Tetragonal MnFeAl4O8 from first principles

The starting structure is that of Fe5ZnO8 (F-43m), with Zn replaced by Mn, and the Fe on one of its sites replaced by Al.

Method
VASP relaxed the atoms and the lattice in PBE+U, with PBE PAW potentials (O, Al, Mn_pv, Fe_pv), a 520 eV cutoff, Gaussian smearing of 0.05 eV, U = 3.9 eV on Mn d, U = 5.3 eV on Fe d and 5×5×5 k-points along the computed cell's own vectors. r2SCAN was run once at that geometry, with no U, from the same starting spins. The spins are collinear and spin–orbit coupling is left out, so no moment has an orbital part. An atom's moment is the part within a sphere round it, so the atoms' moments needn't add up to the cell's. In a test, such moments on V to Ni lay typically 0.2 to 0.4 μB from measured ordered moments. In a test, a search of spin orders like the one below ended with antiparallel spins for three in four known antiferromagnets, and with parallel ones for seven in eight ferromagnets.

Computing times, on virtual CPUs of a shared Intel Xeon server
Method | k-points | Work | Runs | Total CPU time
PBE+U (VASP) | 5×5×5 | 1 cell of 14 atoms, relaxed | 14 | 2.6 h
r2SCAN (VASP) | 5×5×5 | 1 cell of 14 atoms, fixed geometry | 1 | 36 min
A total includes any relaxation, mostly from another method's geometry, and further runs for band edges, spin states, other properties or references, whose cells and meshes can differ.

The relaxed crystal lies within 0.1 Å of the higher symmetry F-43m. In a test of crystals so near a higher symmetry, about one in twenty had stopped over 1 meV per atom short of its minimum. The PBE+U formation energy is against the pure elements, each relaxed by the same method but with no U on Mn or Fe. It includes the fitted corrections of Wang et al. (2021) that the Materials Project uses: −0.687 eV for each O, −1.668 eV for each Mn and −2.256 eV for each Fe. In a test on known compounds, such values lay typically 0.05 eV per atom from measured enthalpies, and over 0.18 in one case of ten. It doesn't show whether the crystal is stable against other compounds.

Structure
The crystal is tetragonal, I-4m2 (No. 119), with a = 5.826 Å, c = 8.343 Å. These and the sites are of the conventional cell, and the computed one has 14 atoms.

Element | Site | Position | Spin moment in PBE+U (μB) | Spin moment in r2SCAN (μB)
O | 8i | 0, 0.2800, 0.1422 | −0.02 | −0.05
O | 8i | 0.2179, 0, 0.3926 | 0.02 | 0.04
Al | 8i | 0, 0.2499, 0.3753 | 0.00 | 0.00
Mn | 2d | 1/2, 0, 1/4 | 4.57 | 4.46
Fe | 2a | 0, 0, 0 | −3.71 | −3.57

Results
Net spin moment of the 14-atom cell: PBE+U gives 1.00 μB, r2SCAN gives 1.00 μB
Formation energy: PBE+U gives −2.977 eV/atom
Volume: PBE+U gives 10.11 Å³ per atom

In PBE+U the state given has antiparallel spins that don't cancel, and a gap at the computed k-points. Its spins started with sizes of 5 μB on Mn and 5 μB on Fe. The crystal was first relaxed from a start with parallel spins, and two other patterns of signs were then tried at that geometry. The lower lay 15 meV per atom of Fe or Mn below the first state, so it was relaxed in its turn and was taken further. The first had parallel spins, with a net moment of 9.00 μB for this cell. An order that wasn't tried may lie lower. While the symmetry was kept, the lowest of these states had partly filled d levels and no gap. So it was relaxed again with no symmetry, which lets the d orbitals fill otherwise. That lowered it by 75 meV per atom, and gave the structure and values here. The orders weren't compared again. Any distortions of under 0.02 Å were then averaged out. The crystal started in the space group F-43m and ended in I-4m2. That change may belong to this one state at 0 K, and need not be seen in a sample.